Relaxed structures: Fe3O4

In Fe3O4, one Fe atom in 18 (site 1 of 2) was replaced by Pt or Bi. All runs used one cell of 42 atoms, in which the atoms and the lattice relaxed.

Pt substituting for Fe (site 1 of 2) in Fe3O4 (Amm2), 1 in 18, spin-polarized, relaxed in r2SCAN (doubtful: the result may have an error that comes from the set-up or the analysis):
42
Lattice="4.2138 4.8957 -0.0258 4.2138 -4.8957 0.0258 0 0.0531 -9.9284" pbc="T T T"
O 2.839 0.131 -9.79
O 5.598 0.131 -9.79
Fe 1.291 -1.123 -9.301
Fe 7.146 -1.123 -9.301
Fe 4.218 -1.291 -9.145
O 2.695 -2.52 -8.869
O 5.741 -2.52 -8.869
O 4.218 2.271 -8.794
Fe 2.775 1.267 -7.674
Fe 5.662 1.267 -7.674
O 1.476 -0.265 -7.46
O 6.961 -0.265 -7.46
O 4.218 -0.203 -7.455
Pt 4.218 -3.92 -6.884
O 2.753 -2.702 -6.154
O 5.684 -2.702 -6.154
O 4.218 2.187 -6.216
Fe 4.218 -1.226 -5.761
Fe 1.284 -1.242 -5.666
Fe 7.153 -1.242 -5.666
O 2.811 -0.066 -4.968
O 5.625 -0.066 -4.968
O 4.218 4.735 -4.479
Fe 4.218 1.246 -4.26
Fe 1.501 1.234 -4.196
Fe 6.936 1.234 -4.196
O 4.218 -2.263 -3.873
O 2.791 2.67 -3.828
O 5.646 2.67 -3.828
Fe 4.218 3.808 -2.565
Fe 2.897 -1.223 -2.537
Fe 5.54 -1.223 -2.537
O 4.218 0.293 -2.512
O 1.502 0.303 -2.436
O 6.935 0.303 -2.436
O 2.848 2.769 -1.267
O 5.588 2.769 -1.267
O 4.218 -2.158 -1.185
Fe 4.218 1.275 -0.819
Fe 1.505 1.326 -0.745
Fe 6.932 1.326 -0.745
O 4.218 -4.779 -0.134

Pt substituting for Fe (site 1 of 2) in Fe3O4 (Amm2), 1 in 18, spin-polarized, relaxed in PBEsol (doubtful: it relaxed to a cell whose proportions differ from the given one's by over 8%):
42
Lattice="4.1614 4.8602 -0.0285 4.1614 -4.8602 0.0285 0 0.0585 -9.848" pbc="T T T"
O 2.811 0.135 -9.705
O 5.521 0.135 -9.705
Fe 1.292 -1.107 -9.218
Fe 7.04 -1.107 -9.218
Fe 4.166 -1.29 -9.049
O 2.662 -2.516 -8.833
O 5.669 -2.516 -8.833
O 4.166 2.293 -8.75
Fe 2.766 1.266 -7.623
Fe 5.566 1.266 -7.623
O 1.467 -0.265 -7.41
O 6.864 -0.265 -7.41
O 4.166 -0.178 -7.382
Pt 4.166 -3.898 -6.816
O 2.706 -2.688 -6.101
O 5.626 -2.688 -6.101
O 4.166 2.209 -6.113
Fe 4.166 -1.218 -5.746
Fe 1.275 -1.199 -5.626
Fe 7.057 -1.199 -5.626
O 2.762 -0.066 -4.897
O 5.569 -0.066 -4.897
O 4.166 4.711 -4.395
Fe 1.473 1.241 -4.162
Fe 4.166 1.242 -4.238
Fe 6.859 1.241 -4.162
O 4.166 -2.223 -3.845
O 2.748 2.655 -3.79
O 5.584 2.655 -3.79
Fe 2.799 -1.212 -2.531
Fe 5.533 -1.212 -2.531
O 4.166 0.255 -2.503
Fe 4.166 3.762 -2.526
O 1.503 0.302 -2.391
O 6.828 0.302 -2.391
O 2.822 2.736 -1.257
O 5.51 2.736 -1.257
O 4.166 -2.136 -1.211
Fe 4.166 1.245 -0.839
Fe 1.47 1.32 -0.745
Fe 6.862 1.32 -0.745
O 4.166 -4.774 -0.138

Bi substituting for Fe (site 1 of 2) in Fe3O4 (Amm2), 1 in 18, spin-polarized, relaxed in r2SCAN:
{"group": "Amm2", "cell": {"a": 9.904, "b": 8.541, "c": 9.877}, "sites": [["Bi", "2a", 0, 0, 0.1113], ["Fe", "2b", 0.5, 0, 0.874], ["Fe", "4c", 0.1789, 0, 0.3732], ["Fe", "4c", 0.3243, 0, 0.6323], ["Fe", "4d", 0, 0.1454, 0.6244], ["Fe", "4e", 0.5, 0.1586, 0.3825], ["Fe", "8f", 0.1821, 0.1777, 0.8719], ["Fe", "8f", 0.3279, 0.1596, 0.1288], ["O", "2a", 0, 0, 0.466], ["O", "2b", 0.5, 0, 0.5351], ["O", "4c", 0.1343, 0, 0.7276], ["O", "4c", 0.2352, 0, 0.0006], ["O", "4c", 0.3692, 0, 0.2775], ["O", "4d", 0, 0.1946, 0.9576], ["O", "4e", 0.5, 0.1603, 0.0253], ["O", "8f", 0.1436, 0.1795, 0.2241], ["O", "8f", 0.2602, 0.1654, 0.5013], ["O", "8f", 0.3708, 0.1612, 0.7768]]}

Bi substituting for Fe (site 1 of 2) in Fe3O4 (Amm2), 1 in 18, spin-polarized, relaxed in PBEsol (doubtful: it relaxed to a cell whose proportions differ from the given one's by over 8%):
{"group": "Amm2", "cell": {"a": 9.813, "b": 8.423, "c": 9.826}, "sites": [["Bi", "2a", 0, 0, 0.1136], ["Fe", "2b", 0.5, 0, 0.8767], ["Fe", "4c", 0.1794, 0, 0.3734], ["Fe", "4c", 0.3293, 0, 0.6338], ["Fe", "4d", 0, 0.1449, 0.6239], ["Fe", "4e", 0.5, 0.164, 0.3792], ["Fe", "8f", 0.1798, 0.1758, 0.8724], ["Fe", "8f", 0.3278, 0.1678, 0.1287], ["O", "2a", 0, 0, 0.4645], ["O", "2b", 0.5, 0, 0.5279], ["O", "4c", 0.1356, 0, 0.727], ["O", "4c", 0.233, 0, 0.0039], ["O", "4c", 0.368, 0, 0.2735], ["O", "4d", 0, 0.1981, 0.9602], ["O", "4e", 0.5, 0.1624, 0.0271], ["O", "8f", 0.1439, 0.1813, 0.2238], ["O", "8f", 0.2607, 0.1657, 0.4995], ["O", "8f", 0.3709, 0.1631, 0.7789]]}
